Relaxed structures: Zn2HfSnO6

In Zn2HfSnO6, every Sn atom was replaced by Si, Ge or Pb. Each began in the structure of Zn2HfSnO6, and the atoms and the lattice relaxed within its symmetry.

Zn2HfSiO6 (R3), relaxed in PBE (GPAW):
{"group": "R3", "cell": {"a": 5.113, "c": 13.67}, "sites": [["Hf", "3a", 0, 0, 0.0012], ["O", "9b", 0.0183, 0.391, 0.2362], ["O", "9b", 0.0627, 0.6949, 0.0815], ["Si", "3a", 0, 0, 0.4961], ["Zn", "3a", 0, 0, 0.2647], ["Zn", "3a", 0, 0, 0.782]]}

Zn2HfGeO6 (R3), relaxed in PBE (GPAW):
{"group": "R3", "cell": {"a": 5.201, "c": 13.954}, "sites": [["Ge", "3a", 0, 0, 0.503], ["Hf", "3a", 0, 0, 0.9982], ["O", "9b", 0.0211, 0.7167, 0.5895], ["O", "9b", 0.0412, 0.3365, 0.0967], ["Zn", "3a", 0, 0, 0.2149], ["Zn", "3a", 0, 0, 0.7282]]}

Zn2HfPbO6 (R3), relaxed in PBE (GPAW):
{"group": "R3", "cell": {"a": 5.414, "c": 14.561}, "sites": [["Hf", "3a", 0, 0, 0.0032], ["O", "9b", 0.0028, 0.2988, 0.9048], ["O", "9b", 0.0241, 0.675, 0.0693], ["Pb", "3a", 0, 0, 0.5028], ["Zn", "3a", 0, 0, 0.2827], ["Zn", "3a", 0, 0, 0.7863]]}

Zn2HfGeO6 (R-3), held on the lattice of Zn2HfSnO6, relaxed in PBE (GPAW):
{"group": "R-3", "cell": {"a": 5.333, "c": 14.374}, "sites": [["Ge", "3a", 0, 0, 0], ["Hf", "3b", 0, 0, 0.5], ["O", "18f", 0.0059, 0.3779, 0.7426], ["Zn", "6c", 0, 0, 0.2833]]}
